Relaxed structures from a DFT study of As on O's site in In2O3 (Ia-3)

They can include metastable forms and reference structures, such as a clean host or a free molecule. Learned potentials proposed many of the starting structures, and made any amorphous part.

A periodic cell (AsIn32O47, charge -1), relaxed in r2SCAN:
80
Lattice="0 0 -10.1568 0 10.1568 0 10.1568 0 0" pbc="T T T"
In 7.594 7.287 -10.155
In 7.571 2.174 -10.119
In 2.532 2.898 -10.11
In 10.138 5.141 -10.114
In -0.001 10.134 -10.13
O 3.693 1.35 -9.197
O 6.484 3.741 -9.179
O 1.434 6.426 -9.181
O 8.719 8.806 -9.189
O 4.122 8.713 -8.858
O 9.165 1.43 -8.83
O 0.929 3.683 -8.82
O 6.045 6.488 -8.821
O 6.391 0.945 -8.743
O 3.741 4.117 -8.727
O 8.797 6.069 -8.709
O 1.343 9.129 -8.743
In 5.103 2.548 -7.976
In 0.008 7.602 -7.963
In 2.91 10.126 -7.675
In 7.932 10.153 -7.651
In 2.194 5.102 -7.638
In 7.288 5.057 -7.605
In 0.015 2.514 -7.294
In 5.078 7.609 -7.292
O 1.362 0.94 -6.691
O 4.199 1.386 -6.473
O 8.845 4.095 -6.5
O 3.759 6.042 -6.522
O 9.135 8.67 -6.466
O 6.421 9.156 -6.52
O 6.07 3.641 -6.414
O 0.965 6.504 -6.416
O 8.668 1.32 -6.149
O 1.485 3.779 -6.144
O 6.514 6.407 -6.063
O 3.671 8.807 -6.078
In 2.738 2.264 -5.251
In 10.138 10.008 -5.231
In 7.669 2.87 -5.054
In 0.028 5.032 -5.06
In 5.115 5.091 -5.08
In 2.559 7.24 -5.099
In 7.606 7.934 -5.069
In 5.126 10.129 -5.082
O 1.423 8.71 -4.159
O 6.58 1.325 -4.109
O 3.726 3.769 -4.141
O 8.753 6.434 -4.137
As 0.827 1.67 -3.813
O 3.884 0.936 -3.674
O 9.086 3.783 -3.675
O 1.354 5.988 -3.652
O 4.115 6.5 -3.744
O 6.053 8.703 -3.739
O 8.79 9.129 -3.661
O 6.398 4.115 -3.641
In 5.103 2.529 -2.898
In 0.014 7.603 -2.901
In 2.881 5.037 -2.552
In 7.923 5.142 -2.556
In 2.224 10.155 -2.538
In 7.306 10.151 -2.547
In 5.06 7.62 -2.209
In 10.043 2.668 -1.877
O 6.397 6.062 -1.422
O 3.725 9.178 -1.437
O 8.752 0.948 -1.325
O 6.04 1.429 -1.346
O 4.099 3.641 -1.346
O 1.346 4.201 -1.318
O 9.165 6.531 -1.335
O 0.964 8.707 -1.341
O 3.648 6.412 -0.982
O 6.486 8.817 -0.978
O 8.635 3.817 -0.855
O 1.401 1.349 -0.77
In 5.065 0.008 -0.037
In 5.065 5.076 -0.011
In 2.527 7.949 -0.029

A periodic cell (AsIn32O47, charge +1), relaxed in r2SCAN:
80
Lattice="0 0 -10.1568 0 10.1568 0 10.1568 0 0" pbc="T T T"
In 7.553 2.152 -10.122
In 2.623 2.893 -10.115
In 0.013 5.142 -10.114
In 2.571 7.928 -10.132
In 10.151 10.043 -10.097
In 5.089 10.13 -10.149
O 3.696 1.339 -9.169
O 6.502 3.726 -9.193
O 1.433 6.434 -9.167
O 8.708 8.773 -9.158
O 9.204 1.412 -8.859
O 0.969 3.632 -8.873
O 6.044 6.496 -8.824
O 4.117 8.724 -8.81
O 6.402 0.943 -8.728
O 3.772 4.125 -8.724
O 8.817 6.055 -8.723
O 1.351 9.142 -8.709
In 5.1 2.539 -7.968
In 10.149 7.615 -7.943
In 2.243 5.138 -7.66
In 7.27 5.08 -7.639
In 2.89 10.147 -7.63
In 7.917 10.117 -7.642
In 0.004 2.534 -7.33
In 5.085 7.618 -7.275
O 1.363 0.976 -6.552
O 8.816 4.105 -6.552
O 3.76 6.073 -6.492
O 6.397 9.172 -6.484
O 4.166 1.414 -6.431
O 6.022 3.682 -6.439
O 1.008 6.582 -6.418
O 9.144 8.693 -6.415
O 8.65 1.332 -6.179
O 1.456 3.83 -6.197
O 6.528 6.415 -6.057
O 3.639 8.828 -6.044
In 2.669 2.337 -5.249
In 7.557 2.836 -5.184
In 0.014 5.141 -5.195
In 10.078 10.11 -5.16
In 5.125 5.124 -5.067
In 2.556 7.305 -5.061
In 7.588 7.937 -5.056
In 5.044 10.132 -5.058
O 6.465 1.322 -4.116
O 3.753 3.777 -4.133
O 8.736 6.348 -4.114
O 1.416 8.904 -4.077
As 0.459 2.16 -3.908
O 9.29 3.523 -3.948
O 3.601 1.004 -3.668
O 6.518 4.077 -3.678
O 1.339 6.053 -3.679
O 4.109 6.51 -3.728
O 6.02 8.728 -3.725
O 8.786 9.116 -3.644
In 5.085 2.537 -2.894
In 0 7.6 -2.885
In 2.871 5.058 -2.555
In 7.98 5.066 -2.536
In 2.26 10.074 -2.455
In 7.275 10.14 -2.537
In 5.095 7.586 -2.184
In 0.021 2.492 -1.577
O 6.025 1.402 -1.357
O 4.125 3.647 -1.36
O 6.431 6.021 -1.438
O 3.777 9.143 -1.402
O 8.762 0.869 -1.285
O 1.383 4.167 -1.305
O 9.187 6.489 -1.346
O 0.984 8.677 -1.323
O 3.658 6.394 -0.972
O 6.509 8.795 -0.966
O 8.674 3.768 -0.922
O 1.548 1.208 -0.836
In 5.093 5.072 -0.015
In 7.606 7.256 -0.003

A periodic cell (AsIn32O47, charge +3), relaxed in r2SCAN:
80
Lattice="0 0 -10.1568 0 10.1568 0 10.1568 0 0" pbc="T T T"
In 5.144 10.155 -10.154
In 10.149 0.008 -10.086
In 7.615 2.21 -10.104
In 5.079 5.088 -10.147
In 2.572 7.93 -10.086
O 3.707 1.391 -9.3
O 6.517 3.763 -9.184
O 1.407 6.412 -9.179
O 8.719 8.797 -9.208
O 0.989 3.662 -8.833
O 8.789 5.967 -8.782
O 6.045 6.517 -8.805
O 4.13 8.749 -8.805
O 6.439 0.966 -8.708
O 9.184 1.407 -8.671
O 3.739 4.12 -8.725
O 1.294 9.216 -8.477
In 10.05 7.496 -8.076
In 5.136 2.598 -8.008
In 3.045 0.128 -7.767
In 2.23 5.138 -7.642
In 7.269 5.089 -7.609
In 7.938 10.11 -7.604
In 0.027 2.617 -7.264
In 5.078 7.614 -7.278
O 1.522 1.17 -6.619
O 4.248 1.433 -6.481
O 8.828 4.112 -6.479
O 3.774 6.068 -6.485
O 9.123 8.656 -6.501
O 6.348 9.2 -6.476
O 6.061 3.683 -6.41
O 0.992 6.741 -6.353
O 1.441 3.863 -6.05
O 6.532 6.445 -6.04
O 3.393 8.907 -6.028
In 0.963 9.312 -5.95
O 8.738 1.329 -5.778
In 2.744 2.364 -5.302
In 5.156 5.107 -5.058
In 10.144 5.175 -5.077
In 7.593 8.005 -5.076
In 5.015 0.004 -5.047
In 7.564 2.968 -5.021
In 2.683 7.13 -4.955
As 9.733 0.654 -4.381
O 6.405 1.38 -4.085
O 3.697 3.782 -4.132
O 8.768 6.566 -4.064
O 1.576 8.698 -3.92
O 3.503 1.048 -3.725
O 9.207 3.751 -3.737
O 4.198 6.456 -3.674
O 6.032 8.767 -3.725
O 8.79 9.411 -3.669
O 6.431 4.144 -3.605
O 1.369 6.004 -3.63
In 5.048 2.578 -2.858
In 0.078 7.595 -2.805
In 7.179 0.063 -2.474
In 2.882 5.056 -2.496
In 7.969 5.13 -2.521
In 2.291 10.064 -2.433
In 10.026 2.531 -2.188
In 5.11 7.602 -2.156
O 1.305 4.057 -1.456
O 6.426 6.052 -1.402
O 3.799 9.163 -1.37
O 8.759 0.941 -1.297
O 6.013 1.471 -1.317
O 4.092 3.671 -1.334
O 9.213 6.512 -1.322
O 0.997 8.728 -1.212
O 1.385 1.327 -1.112
O 8.696 3.732 -0.97
O 6.52 8.818 -0.969
O 3.644 6.416 -0.943
In 2.521 2.896 -0.038
In 0 5.033 -0.032
In 7.6 7.263 -0.009

A periodic cell (AsIn32O47, atomic moments summing to 0.7 μB), relaxed in r2SCAN:
80
Lattice="0 0 -10.1568 0 10.1568 0 10.1568 0 0" pbc="T T T"
In 7.557 2.163 -10.118
In 2.57 2.898 -10.118
In 10.152 5.145 -10.11
In 10.149 10.103 -10.116
O 3.689 1.348 -9.192
O 6.491 3.733 -9.182
O 1.436 6.436 -9.179
O 8.716 8.791 -9.181
O 9.178 1.421 -8.838
O 0.949 3.661 -8.842
O 6.048 6.486 -8.822
O 4.12 8.711 -8.849
O 6.391 0.937 -8.742
O 3.756 4.12 -8.727
O 8.806 6.061 -8.713
O 1.347 9.14 -8.736
In 5.105 2.544 -7.975
In 0.002 7.605 -7.959
In 2.217 5.122 -7.651
In 2.911 10.128 -7.666
In 7.285 5.062 -7.616
In 7.918 10.131 -7.648
In 0.011 2.523 -7.303
In 5.082 7.609 -7.291
O 1.373 0.948 -6.64
O 4.193 1.385 -6.464
O 8.836 4.094 -6.507
O 3.761 6.053 -6.508
O 9.136 8.671 -6.451
O 6.409 9.157 -6.503
O 6.057 3.649 -6.42
O 0.983 6.535 -6.411
O 8.666 1.314 -6.155
O 1.481 3.798 -6.169
O 6.521 6.406 -6.063
O 3.656 8.81 -6.068
In 2.718 2.29 -5.263
In 10.125 10.037 -5.214
In 7.633 2.85 -5.096
In 0.033 5.064 -5.103
In 5.125 5.103 -5.076
In 2.562 7.27 -5.08
In 7.598 7.928 -5.067
In 5.086 10.121 -5.073
O 6.512 1.321 -4.114
O 3.74 3.769 -4.139
O 8.747 6.39 -4.124
O 1.435 8.809 -4.115
As 0.69 1.861 -3.893
O 3.742 0.966 -3.68
O 9.182 3.662 -3.737
O 6.454 4.097 -3.656
O 1.353 6.031 -3.661
O 4.117 6.501 -3.737
O 6.04 8.714 -3.734
O 8.792 9.122 -3.663
In 5.092 2.534 -2.897
In 0.006 7.604 -2.892
In 2.88 5.048 -2.555
In 2.202 0.006 -2.515
In 7.957 5.096 -2.546
In 7.293 10.147 -2.548
In 5.072 7.609 -2.198
In 10.091 2.603 -1.757
O 6.033 1.416 -1.357
O 4.11 3.645 -1.353
O 6.414 6.045 -1.433
O 3.731 9.18 -1.44
O 8.755 0.923 -1.312
O 1.359 4.188 -1.315
O 9.178 6.512 -1.339
O 0.963 8.718 -1.345
O 3.652 6.408 -0.981
O 6.493 8.809 -0.977
O 8.642 3.805 -0.866
O 1.458 1.296 -0.824
In 5.081 5.076 -0.015
In 7.598 7.271 -0.002
In 2.541 7.949 -0.023
In 5.068 10.15 -0.029

A periodic cell (AsIn32O47, charge +2, atomic moments summing to 0.7 μB), relaxed in r2SCAN:
80
Lattice="0 0 -10.1568 0 10.1568 0 10.1568 0 0" pbc="T T T"
In 7.604 7.262 -10.151
In 5.107 10.128 -10.153
In 7.564 2.164 -10.138
In 2.638 2.898 -10.1
In 0.017 5.159 -10.1
In 2.58 7.928 -10.126
In 0.002 10.052 -10.11
O 3.701 1.332 -9.179
O 6.508 3.731 -9.2
O 1.45 6.429 -9.153
O 8.723 8.78 -9.175
O 9.208 1.413 -8.864
O 0.981 3.639 -8.826
O 6.044 6.497 -8.819
O 4.129 8.72 -8.814
O 6.42 0.947 -8.744
O 3.77 4.12 -8.703
O 8.817 6.053 -8.715
O 1.353 9.156 -8.705
In 5.116 2.534 -7.993
In 0.004 7.605 -7.966
In 7.911 10.102 -7.658
In 2.235 5.115 -7.628
In 7.263 5.083 -7.639
In 2.912 10.133 -7.644
In 10.144 2.527 -7.321
In 5.078 7.604 -7.273
O 1.395 0.983 -6.515
O 4.206 1.384 -6.46
O 8.8 4.093 -6.534
O 3.748 6.057 -6.477
O 6.398 9.164 -6.492
O 5.999 3.682 -6.445
O 1.002 6.561 -6.42
O 9.134 8.655 -6.444
O 8.669 1.302 -6.157
O 1.419 3.778 -6.088
O 6.521 6.408 -6.051
O 3.633 8.817 -6.04
In 2.745 2.311 -5.296
In 7.508 2.819 -5.209
In 10.125 5.179 -5.195
In 10.114 10.041 -5.238
In 5.118 5.122 -5.058
In 2.554 7.293 -5.056
In 7.578 7.938 -5.063
In 5.05 10.11 -5.062
O 6.44 1.32 -4.12
O 3.719 3.766 -4.125
O 8.717 6.361 -4.094
O 1.412 8.92 -4.083
As 0.351 2.191 -3.941
O 9.239 3.504 -3.937
O 3.559 1.023 -3.698
O 6.51 4.075 -3.678
O 1.321 6.056 -3.675
O 4.105 6.509 -3.721
O 6.032 8.727 -3.724
O 8.812 9.16 -3.68
In 5.081 2.542 -2.881
In 10.147 7.613 -2.873
In 2.873 5.081 -2.54
In 7.95 5.082 -2.514
In 2.276 10.064 -2.451
In 7.282 10.147 -2.546
In 5.103 7.588 -2.181
In 0.056 2.54 -1.554
O 6.04 1.405 -1.363
O 4.124 3.655 -1.355
O 6.421 6.029 -1.423
O 3.792 9.149 -1.406
O 8.804 0.906 -1.337
O 1.398 4.185 -1.279
O 9.185 6.499 -1.338
O 0.996 8.684 -1.325
O 3.661 6.404 -0.967
O 6.529 8.804 -0.976
O 1.555 1.225 -0.863
O 8.685 3.785 -0.92
In 5.084 5.081 -0.001

A periodic cell (AsIn32O47, charge +5), relaxed in r2SCAN:
80
Lattice="0 0 -10.1568 0 10.1568 0 10.1568 0 0" pbc="T T T"
In 10.131 0.011 -10.1
In 7.611 2.193 -10.095
In 2.572 7.933 -10.108
In 5.134 10.142 -10.127
O 3.708 1.394 -9.306
O 6.519 3.736 -9.184
O 1.409 6.424 -9.188
O 8.724 8.776 -9.229
O 1.006 3.65 -8.838
O 8.784 5.92 -8.779
O 6.077 6.475 -8.834
O 4.11 8.744 -8.763
O 6.444 0.94 -8.695
O 3.766 4.109 -8.738
O 9.181 1.381 -8.642
O 1.299 9.226 -8.52
In 10.009 7.449 -8.118
In 5.147 2.582 -8
In 3.054 0.159 -7.774
In 2.255 5.12 -7.681
In 7.293 5.016 -7.61
In 7.935 10.067 -7.612
In 0.075 2.586 -7.261
In 5.141 7.567 -7.337
O 3.831 6.037 -6.55
O 1.476 1.102 -6.52
O 4.227 1.411 -6.474
O 9.14 8.644 -6.489
O 6.33 9.167 -6.476
O 6.109 3.611 -6.395
O 8.858 4.023 -6.446
O 1.012 6.775 -6.371
In 0.996 9.2 -6.209
O 6.561 6.398 -6.069
O 1.47 3.882 -6.049
O 3.244 8.919 -5.912
O 8.968 1.102 -5.617
In 2.742 2.358 -5.276
In 5.204 5.059 -5.072
In 0.014 5.178 -5.067
In 2.76 7.058 -5.061
In 7.556 7.963 -5.076
In 7.635 2.892 -5.016
In 5.012 10.153 -5.042
As 9.668 0.576 -4.058
O 6.441 1.357 -4.096
O 3.696 3.804 -4.135
O 8.773 6.528 -4.076
O 0.939 9.547 -4.112
O 3.542 1.067 -3.704
O 9.302 3.689 -3.72
O 4.223 6.446 -3.711
O 5.991 8.754 -3.728
O 6.491 4.103 -3.628
O 1.403 6.276 -3.637
O 8.682 9.329 -3.609
In 5.077 2.598 -2.861
In 10.131 7.65 -2.79
In 2.898 5.112 -2.511
In 7.976 5.11 -2.52
In 2.316 0.031 -2.389
In 7.086 0.047 -2.436
In 5.099 7.59 -2.159
In 10.06 2.625 -2.071
O 1.332 4.137 -1.465
O 4.098 3.691 -1.361
O 6.425 6.04 -1.436
O 3.78 9.173 -1.374
O 8.771 0.953 -1.349
O 5.994 1.475 -1.295
O 9.205 6.512 -1.313
O 1.018 8.776 -1.324
O 1.37 1.388 -1.076
O 8.688 3.753 -0.929
O 3.659 6.428 -0.947
O 6.49 8.801 -0.946
In 2.563 2.935 -0.04
In 0.012 5.047 -0.018
In 5.103 5.068 -0.012
In 7.587 7.234 -0.024

A periodic cell (AsIn32O47, charge +4, atomic moments summing to 0.7 μB), relaxed in r2SCAN:
80
Lattice="0 0 -10.1568 0 10.1568 0 10.1568 0 0" pbc="T T T"
In 5.133 0 -10.155
In 10.149 0.01 -10.106
In 7.607 2.211 -10.107
In 5.085 5.092 -10.144
In 2.577 7.934 -10.09
O 3.694 1.394 -9.299
O 6.516 3.761 -9.179
O 1.411 6.423 -9.169
O 8.725 8.795 -9.215
O 0.993 3.656 -8.826
O 8.782 5.965 -8.769
O 6.048 6.516 -8.804
O 4.125 8.757 -8.803
O 6.432 0.967 -8.713
O 9.185 1.399 -8.684
O 3.744 4.124 -8.723
O 1.295 9.227 -8.475
In 10.037 7.49 -8.087
In 5.131 2.6 -8.006
In 3.043 0.138 -7.765
In 2.239 5.138 -7.64
In 7.266 5.075 -7.604
In 7.926 10.096 -7.63
In 0.032 2.604 -7.268
In 5.073 7.607 -7.287
O 1.459 1.101 -6.507
O 4.22 1.435 -6.484
O 8.83 4.086 -6.457
O 3.774 6.066 -6.479
O 9.152 8.694 -6.482
O 6.354 9.189 -6.483
O 6.057 3.672 -6.403
O 0.992 6.755 -6.352
O 1.445 3.844 -6.055
O 6.533 6.434 -6.046
O 3.391 8.897 -6.028
In 1.006 9.219 -6.034
O 8.735 1.281 -5.781
In 2.738 2.358 -5.276
In 5.021 0.003 -5.056
In 5.157 5.106 -5.056
In 0.003 5.156 -5.069
In 7.585 7.983 -5.084
In 7.557 2.966 -5.024
In 2.694 7.132 -4.947
As 9.663 0.655 -4.383
O 6.41 1.382 -4.093
O 3.699 3.787 -4.122
O 8.775 6.542 -4.068
O 1.479 8.77 -3.991
O 3.518 1.044 -3.724
O 9.253 3.671 -3.724
O 4.205 6.466 -3.672
O 6.042 8.768 -3.728
O 8.781 9.412 -3.713
O 6.451 4.146 -3.607
O 1.38 6.028 -3.628
In 5.054 2.583 -2.855
In 0.074 7.588 -2.806
In 7.157 0.063 -2.475
In 2.9 5.07 -2.489
In 7.971 5.13 -2.514
In 2.291 10.071 -2.452
In 5.116 7.607 -2.153
In 10.052 2.601 -2.096
O 8.781 0.962 -1.357
O 1.321 4.101 -1.428
O 6.427 6.055 -1.405
O 3.794 9.167 -1.382
O 6.016 1.474 -1.314
O 4.101 3.677 -1.333
O 9.213 6.518 -1.318
O 1.004 8.739 -1.237
O 1.385 1.35 -1.141
O 6.522 8.827 -0.966
O 8.689 3.76 -0.938
O 3.651 6.424 -0.94
In 2.538 2.914 -0.033
In 0.005 5.056 -0.006
In 7.591 7.26 -0.009

A periodic cell (AsIn32O47, charge +5), relaxed in r2SCAN:
80
Lattice="0 0 -10.1568 0 10.1568 0 10.1568 0 0" pbc="T T T"
In 2.477 2.804 -10.134
In 5.051 5.021 -10.136
In 10.054 5.046 -10.116
In 7.574 7.234 -10.134
In 2.53 7.977 -10.102
O 3.624 1.271 -9.252
O 1.305 6.492 -9.258
O 6.499 3.661 -9.192
O 8.715 8.781 -9.196
O 6.503 0.814 -8.86
O 9.227 1.405 -8.789
O 5.989 6.427 -8.798
O 4.075 8.723 -8.788
O 0.963 3.663 -8.708
O 8.769 6.006 -8.69
O 1.296 9.265 -8.618
O 3.7 3.998 -8.526
In 5.24 2.309 -8.192
In 10.083 7.608 -7.973
In 2.095 5.271 -7.806
In 2.87 0.001 -7.564
In 7.241 5.024 -7.622
In 7.967 10.094 -7.629
In 5.087 7.618 -7.302
In 10.123 2.511 -7.216
O 4.162 1.465 -6.543
O 6.376 9.212 -6.503
O 5.896 3.669 -6.358
O 8.757 4.035 -6.443
O 3.713 5.803 -6.363
O 0.943 6.419 -6.429
O 9.136 8.648 -6.419
In 3.717 3.569 -6.265
O 6.551 6.473 -6.106
O 1.486 1.036 -5.96
O 8.77 1.267 -6
O 3.609 8.713 -6.046
O 1.517 3.523 -5.835
In 10.084 9.964 -5.12
In 4.98 10.121 -5.106
In 7.561 2.782 -5.043
In 10.066 5.075 -5.047
In 2.487 7.202 -5.038
In 7.57 7.995 -5.047
In 5.401 5.392 -4.824
As 1.959 2.172 -4.467
O 6.321 1.311 -4.114
O 3.375 3.453 -4.132
O 8.631 6.373 -4.08
O 1.354 8.804 -4.054
O 3.34 0.986 -3.818
O 9.18 3.542 -3.73
O 5.943 8.691 -3.748
O 6.37 4.035 -3.6
O 1.277 6.019 -3.634
O 4.039 6.41 -3.646
O 8.778 9.176 -3.633
In 4.985 2.489 -2.842
In 10.07 7.569 -2.813
In 7.932 5.036 -2.485
In 2.197 9.954 -2.461
In 7.203 10.121 -2.543
In 2.768 5.102 -2.412
In 10.087 2.567 -2.12
In 5.076 7.553 -2.136
O 8.803 0.937 -1.466
O 5.983 1.382 -1.357
O 6.368 5.973 -1.409
O 3.75 9.115 -1.433
O 4.019 3.633 -1.328
O 1.277 4.079 -1.318
O 9.127 6.456 -1.308
O 0.941 8.668 -1.275
O 1.389 1.303 -1.161
O 6.501 8.757 -0.988
O 8.682 3.71 -0.944
O 3.613 6.381 -0.872
In 7.636 2.124 -0.047
In 5.073 10.055 -0.037
In 10.12 10.122 -0.002

A periodic cell (AsIn32O47, charge +2, atomic moments summing to 0.8 μB), relaxed in r2SCAN:
80
Lattice="0 0 -10.1568 0 10.1568 0 10.1568 0 0" pbc="T T T"
In 7.521 2.16 -10.13
In 2.573 2.888 -10.124
In 5.039 5.079 -10.144
In 10.131 5.158 -10.096
In 7.563 7.266 -10.126
In 2.536 7.936 -10.126
In 5.057 10.128 -10.143
In 10.121 10.073 -10.136
O 3.633 1.326 -9.184
O 6.471 3.73 -9.19
O 1.406 6.437 -9.157
O 8.697 8.788 -9.179
O 9.168 1.412 -8.876
O 0.934 3.639 -8.847
O 6.011 6.485 -8.803
O 4.085 8.716 -8.808
O 6.375 0.942 -8.738
O 3.722 4.106 -8.714
O 8.782 6.049 -8.696
O 1.31 9.18 -8.71
In 5.075 2.534 -7.994
In 10.129 7.613 -7.954
In 7.877 10.099 -7.654
In 2.201 5.122 -7.643
In 7.242 5.064 -7.618
In 2.868 10.129 -7.624
In 10.118 2.517 -7.328
In 5.045 7.6 -7.269
O 1.353 0.987 -6.486
O 4.179 1.375 -6.467
O 8.782 4.079 -6.478
O 3.726 6.042 -6.479
O 6.37 9.151 -6.486
O 5.986 3.658 -6.43
O 0.969 6.55 -6.415
O 9.095 8.65 -6.432
O 8.639 1.299 -6.171
O 1.41 3.779 -6.131
O 6.5 6.397 -6.048
O 3.604 8.809 -6.039
In 2.765 2.346 -5.289
In 7.511 2.794 -5.176
In 10.134 5.137 -5.162
In 10.041 10.02 -5.182
In 5.114 5.12 -5.053
In 2.53 7.276 -5.06
In 7.552 7.912 -5.052
In 5.027 10.099 -5.06
O 6.428 1.302 -4.108
O 3.745 3.774 -4.116
O 8.703 6.315 -4.089
O 1.385 8.87 -4.082
As 0.492 2.086 -4.02
O 9.33 3.373 -3.864
O 3.579 1.003 -3.697
O 6.521 4.057 -3.667
O 1.305 6.033 -3.667
O 4.084 6.502 -3.719
O 5.995 8.709 -3.72
O 8.756 9.093 -3.644
In 5.066 2.529 -2.871
In 10.13 7.587 -2.863
In 2.854 5.066 -2.543
In 7.892 5.119 -2.493
In 2.243 10.055 -2.487
In 7.243 10.125 -2.537
In 5.053 7.593 -2.172
In 10.109 2.585 -1.651
O 8.772 0.941 -1.376
O 6.007 1.395 -1.35
O 4.085 3.647 -1.35
O 6.367 6.04 -1.404
O 3.745 9.154 -1.401
O 1.327 4.171 -1.322
O 9.143 6.507 -1.321
O 0.962 8.692 -1.325
O 1.47 1.268 -0.959
O 3.612 6.399 -0.962
O 6.484 8.803 -0.959
O 8.617 3.805 -0.918

A periodic cell (AsIn64O95, charge +1), relaxed in r2SCAN:
160
Lattice="-10.1568 -10.1568 0 -10.1568 0 -10.1568 0 -10.1568 -10.1568" pbc="T T T"
O -11.567 -11.506 -19.384
O -14.259 -13.814 -18.993
O -16.568 -16.203 -18.936
In -12.38 -10.179 -17.861
In -13.034 -15.234 -17.78
In -10.161 -7.61 -17.549
In -15.23 -12.693 -17.449
O -16.562 -14.258 -16.692
O -13.9 -11.126 -16.687
O -8.817 -9.165 -16.746
O -16.177 -18.892 -16.609
O -14.271 -16.654 -16.592
O -11.157 -11.591 -16.608
O -18.87 -16.489 -16.39
O -11.669 -8.804 -16.385
O -13.801 -13.89 -16.225
In -17.676 -17.975 -15.421
In -17.754 -13.037 -15.253
In -10.247 -10.169 -15.342
In -12.708 -17.431 -15.247
In -15.209 -15.203 -15.247
In -10.158 -15.215 -15.243
In -12.719 -12.355 -15.242
In -5.122 -10.166 -15.232
O -13.87 -18.974 -14.289
O -16.603 -16.538 -14.303
O -11.584 -13.89 -14.285
O -13.791 -8.816 -14.283
O -8.746 -11.372 -14.249
As -9.719 -7.984 -14.067
O -11.032 -6.621 -14.136
O -11.121 -16.657 -13.927
O -18.986 -14.309 -13.86
O -16.216 -13.807 -13.903
O -14.278 -11.574 -13.903
O -13.883 -16.205 -13.823
O -8.811 -14.203 -13.818
O -11.528 -11.147 -13.822
O -6.565 -9.148 -13.834
In -15.251 -17.762 -13.058
In -10.177 -12.67 -13.05
In -17.454 -15.252 -12.716
In -12.353 -15.229 -12.722
In -13.034 -10.157 -12.696
In -2.892 -10.159 -12.724
In -12.342 -5.08 -12.702
In -7.902 -10.222 -12.612
In -10.154 -17.776 -12.394
In -15.246 -12.694 -12.368
In -5.056 -12.714 -12.357
In -10.139 -7.651 -11.732
O -11.505 -19.342 -11.642
O -8.812 -16.2 -11.646
O -13.902 -14.263 -11.604
O -6.379 -11.158 -11.57
O -16.581 -11.126 -11.598
O -11.138 -13.793 -11.52
O -19.343 -11.601 -11.53
O -9.178 -11.603 -11.48
O -14.271 -8.732 -11.508
O -4.131 -8.738 -11.533
O -6.056 -6.503 -11.512
O -11.118 -3.674 -11.515
O -11.55 -9.277 -11.41
O -8.778 -5.979 -11.428
O -11.584 -16.574 -11.172
O -16.675 -13.9 -11.15
O -6.492 -13.901 -11.135
O -13.822 -11.497 -11.138
O -3.639 -11.503 -11.141
O -11.645 -6.378 -11.077
O -8.617 -8.927 -10.98
In -7.611 -17.433 -10.214
In -15.238 -15.22 -10.18
In -10.163 -15.236 -10.213
In -12.711 -13.04 -10.179
In -17.772 -12.351 -10.179
In -15.248 -10.163 -10.174
In -5.061 -10.16 -10.163
In -2.543 -7.95 -10.211
In -12.693 -2.884 -10.169
In -7.594 -12.375 -10.14
In -10.165 -10.255 -10.069
In -12.762 -8.001 -10.099
In -7.542 -7.245 -10.086
In -10.136 -4.995 -10.093
O -8.757 -13.889 -9.235
O -16.656 -8.805 -9.216
O -6.469 -8.813 -9.171
O -13.81 -6.418 -9.19
O -3.66 -6.417 -9.225
O -11.623 -11.519 -9.145
O -8.7 -3.714 -9.144
O -9.183 -16.655 -8.917
O -0.971 -8.739 -8.91
O -11.501 -14.272 -8.771
O -14.281 -13.798 -8.836
O -16.211 -11.579 -8.829
O -6.04 -11.576 -8.825
O -3.736 -9.176 -8.779
O -11.116 -8.728 -8.796
O -9.195 -6.509 -8.803
O -8.823 -0.96 -8.778
O -8.804 -11.169 -8.696
O -13.92 -9.209 -8.708
O -6.396 -6.017 -8.704
O -11.493 -4.08 -8.717
In -10.186 -12.71 -7.966
In -15.24 -7.601 -7.984
In -5.059 -7.62 -7.971
In -10.138 -2.511 -7.964
In -7.935 -15.184 -7.716
In -17.444 -10.152 -7.662
In -2.896 -5.062 -7.666
In -12.375 -10.159 -7.583
In -7.267 -10.151 -7.614
In -7.947 -5.062 -7.586
In -10.156 -7.615 -7.253
In -5.087 -2.531 -7.286
O -1.345 -6.04 -6.589
O -9.155 -13.75 -6.461
O -13.918 -11.13 -6.489
O -8.812 -9.184 -6.507
O -4.132 -6.467 -6.454
O -11.496 -6.045 -6.512
O -6.418 -4.079 -6.487
O -11.144 -11.597 -6.41
O -6.032 -8.722 -6.423
O -9.184 -3.617 -6.404
O -6.497 -11.49 -6.058
O -3.647 -3.734 -6.068
O -6.53 -1.321 -6.064
O -11.589 -8.824 -6.033
O -8.724 -6.403 -6.039
In -10.151 -15.175 -5.226
In -2.593 -7.306 -5.21
In -12.71 -12.365 -5.077
In -10.152 -10.174 -5.087
In -5.074 -10.156 -5.09
In -7.604 -7.954 -5.086
In -5.063 -5.054 -5.084
In -7.623 -2.836 -5.069
O -8.729 -11.514 -4.125
O -6.469 -6.405 -4.129
O -1.423 -3.802 -4.127
O -9.181 -8.74 -3.768
O -11.506 -11.164 -3.663
O -6.408 -9.178 -3.664
O -3.652 -6.062 -3.692
O -6.04 -3.638 -3.747
O -4.132 -1.422 -3.747
In -10.142 -12.723 -2.909
In -5.057 -7.615 -2.904
In -7.954 -10.162 -2.568
In -7.27 -5.065 -2.565
O -6.029 -6.495 -1.378
O -3.723 -4.122 -1.444
O -8.728 -8.82 -1.015
In -10.158 -10.158 -0.059
In -5.067 -5.083 -0.023
